Relaxed structures: SiO2

A uniaxial stress strained SiO2 along [010]. Positive strain is tensile. The atoms and the rest of the lattice relaxed, so that the only stress is the imposed one.

SiO2 (C2221), -1.5% uniaxial strain along [010], relaxed in PBE (VASP):
{"group": "C222_1", "cell": {"a": 5.049, "b": 8.789, "c": 8.432}, "sites": [["O", "4a", 0.1688, 0.5, 0.5], ["O", "4b", 0, 0.3427, 0.25], ["O", "8c", 0.1928, 0.2867, 0.9622], ["Si", "8c", 0.0687, 0.335, 0.4369]]}

SiO2 (C2221), -3% uniaxial strain along [010], relaxed in PBE (VASP):
{"group": "C222_1", "cell": {"a": 5.073, "b": 8.655, "c": 8.547}, "sites": [["O", "4a", 0.1536, 0.5, 0], ["O", "4b", 0, 0.3401, 0.75], ["O", "8c", 0.225, 0.2938, 0.4732], ["Si", "8c", 0.0488, 0.334, 0.9367]]}

SiO2 (C2221), -4.5% uniaxial strain along [010], relaxed in PBE (VASP):
{"group": "C222_1", "cell": {"a": 5.071, "b": 8.521, "c": 8.589}, "sites": [["O", "4a", 0.1531, 0.5, 0], ["O", "4b", 0, 0.3382, 0.75], ["O", "8c", 0.2374, 0.2988, 0.4772], ["Si", "8c", 0.0421, 0.3331, 0.9363]]}

SiO2 (C2221), -4.5% uniaxial strain along [010], other dimensions held, relaxed in PBE (VASP):
{"group": "C222_1", "cell": {"a": 5.046, "b": 8.521, "c": 8.382}, "sites": [["O", "4a", 0.1915, 0.5, 0], ["O", "4b", 0, 0.3422, 0.75], ["O", "8c", 0.1907, 0.2949, 0.4598], ["Si", "8c", 0.0746, 0.3337, 0.9368]]}
